Relaxed structures: La2Pt4GaAl3

One point defect at a time was put into La2Pt4GaAl3: Al vacancy (5-fold site); H interstitial. The perfect cell has 40 atoms. Its lattice was held, and the atoms relaxed.

La2Pt4GaAl3 (P-4m2), relaxed in r2SCAN:
{"group": "P-4m2", "cell": {"a": 4.342, "c": 10.335}, "sites": [["Al", "1d", 0, 0, 0.5], ["Al", "2g", 0, 0.5, 0.8757], ["Ga", "1c", 0.5, 0.5, 0.5], ["La", "2g", 0, 0.5, 0.2531], ["Pt", "1a", 0, 0, 0], ["Pt", "1b", 0.5, 0.5, 0], ["Pt", "2g", 0, 0.5, 0.6337]]}

A neutral Al vacancy (5-fold site) in La2Pt4GaAl3 (P-4m2), 40-atom cell, relaxed in r2SCAN:
39
Lattice="0 8.6834 0 -8.6834 0 0 4.3417 4.3417 10.3354" pbc="T T T"
Pt -4.342 4.461 0.006
Pt -6.394 6.513 0.009
Pt -2.289 6.513 0.009
Pt -4.342 8.564 0.006
Al -6.522 4.33 1.257
Al -2.162 4.33 1.257
Al -6.522 8.695 1.257
Al -2.162 8.695 1.257
La -4.342 2.171 2.497
La 0 6.513 2.483
La 0 2.171 2.651
La -4.342 6.513 2.651
Pt -6.503 4.35 3.771
Pt -2.18 4.35 3.771
Pt -6.503 8.675 3.771
Pt -2.18 8.675 3.771
Ga -6.383 2.171 5.144
Ga -2.3 2.171 5.144
Al 0 4.47 5.136
Al 0 8.555 5.136
Al -4.342 4.29 5.217
Ga -2.123 6.513 5.209
Ga 2.123 6.513 5.209
Al -4.342 8.735 5.217
Pt 0 10.854 6.229
Pt -4.342 6.513 6.463
Pt 0 6.513 6.691
Pt -4.342 10.854 6.702
La -2.05 4.221 7.787
La 2.05 4.221 7.787
La -2.05 8.804 7.787
La 2.05 8.804 7.787
Al -4.342 6.513 8.903
Al 0 6.513 9.21
Al -4.342 10.854 9.212
Pt -4.342 4.413 10.322
Pt -2.241 6.513 10.316
Pt 2.241 6.513 10.316
Pt -4.342 8.612 10.322

A neutral Al vacancy (5-fold site) in La2Pt4GaAl3 (P-4m2), 40-atom cell, relaxed in PBEsol:
39
Lattice="0 8.6068 0 -8.6068 0 0 4.3034 4.3034 10.3059" pbc="T T T"
Al -6.461 4.296 1.267
Al -2.146 4.296 1.267
Al -6.461 8.615 1.267
Al -2.146 8.615 1.267
La -4.303 2.152 2.477
La 0 6.455 2.466
La 0 2.152 2.641
La -4.303 6.455 2.648
Pt -6.446 4.311 3.76
Pt -2.16 4.311 3.76
Pt -6.446 8.6 3.76
Pt -2.16 8.6 3.76
Ga -6.341 2.152 5.133
Ga -2.266 2.152 5.133
Al 0 4.415 5.126
Al 0 8.495 5.126
Al -4.303 4.244 5.198
Ga -2.097 6.455 5.19
Ga 2.097 6.455 5.19
Al -4.303 8.666 5.198
Pt 0 10.759 6.276
Pt -4.303 6.455 6.424
Pt 0 6.455 6.679
Pt -4.303 10.759 6.691
La -2.036 4.187 7.771
La 2.036 4.187 7.771
La -2.036 8.724 7.771
La 2.036 8.724 7.771
Al -4.303 6.455 8.848
Al 0 6.455 9.181
Al -4.303 10.759 9.185
Pt -4.303 4.381 10.293
Pt -2.228 6.455 10.287
Pt 2.228 6.455 10.287
Pt -4.303 8.529 10.293
Pt 0 8.748 10.29
Pt -2.012 10.759 10.293
Pt 2.012 10.759 10.293
Pt 0 12.769 10.29

A neutral H interstitial in La2Pt4GaAl3 (P-4m2), 40-atom cell, relaxed in r2SCAN:
41
Lattice="0 8.6834 0 -8.6834 0 0 4.3417 4.3417 10.3354" pbc="T T T"
Pt -2.171 2.174 0.027
Pt -4.336 4.359 0.02
Pt -0.006 4.359 0.02
Pt -6.513 6.515 0.001
Pt -2.171 6.515 -0.001
Pt -4.336 8.672 0.02
Pt -0.006 8.672 0.02
Al -6.513 4.346 1.311
Al -2.171 4.351 1.302
Al -6.513 8.685 1.311
Al -2.171 8.68 1.302
H -6.513 2.174 1.687
La -4.316 2.174 2.633
La -0.026 2.174 2.633
La -4.34 6.515 2.638
La -0.002 6.515 2.638
Pt -2.171 4.342 3.805
Pt -6.513 4.375 3.821
Pt -6.513 8.656 3.821
Pt -2.171 8.689 3.805
Ga 2.171 2.174 5.167
Al -4.336 4.34 5.185
Al -0.006 4.34 5.185
Ga -2.171 6.515 5.184
Ga 2.171 6.515 5.19
Al -4.336 8.691 5.185
Al -0.006 8.691 5.185
Ga -2.171 10.857 5.202
Pt -4.353 6.515 6.555
Pt 0.011 6.515 6.555
Pt -4.343 10.857 6.557
Pt 0.001 10.857 6.557
La 2.171 4.346 7.723
La 2.171 8.685 7.723
La -2.171 4.39 7.773
La -2.171 8.641 7.773
Al -4.342 10.857 9.049
Al 0 10.857 9.049
Al -4.343 6.515 9.063
Al 0.001 6.515 9.063
Pt -2.171 6.515 10.301

A neutral H interstitial in La2Pt4GaAl3 (P-4m2), 40-atom cell, relaxed in PBEsol:
41
Lattice="0 8.6068 0 -8.6068 0 0 4.3034 4.3034 10.3059" pbc="T T T"
Pt -2.152 2.155 0.029
Pt -4.299 4.319 0.016
Pt -0.005 4.319 0.016
Pt -6.455 6.458 0.004
Pt -2.152 6.458 -0.001
Pt -4.299 8.597 0.016
Pt -0.005 8.597 0.016
Al -6.455 4.308 1.321
Al -2.152 4.315 1.312
Al -6.455 8.608 1.321
Al -2.152 8.601 1.312
H -6.455 2.155 1.708
La -4.272 2.155 2.621
La -0.032 2.155 2.621
La -4.302 6.458 2.629
La -0.001 6.458 2.629
Pt -6.455 4.337 3.806
Pt -2.152 4.305 3.792
Pt -6.455 8.579 3.806
Pt -2.152 8.611 3.792
Ga -6.455 2.155 5.145
Al -4.299 4.303 5.17
Al -0.005 4.303 5.17
Ga -2.152 6.458 5.17
Ga 2.152 6.458 5.177
Al -4.299 8.613 5.17
Al -0.005 8.613 5.17
Ga -2.152 10.761 5.185
Pt -4.313 6.458 6.541
Pt 0.01 6.458 6.541
Pt -4.307 10.761 6.538
Pt 0.003 10.761 6.538
La 2.152 4.306 7.701
La 2.152 8.61 7.701
La -2.152 4.347 7.753
La -2.152 8.569 7.753
Al -4.308 6.458 9.023
Al 0.004 6.458 9.023
Al -4.303 10.761 9.009
Al -0.001 10.761 9.009
Pt -2.152 6.458 10.275
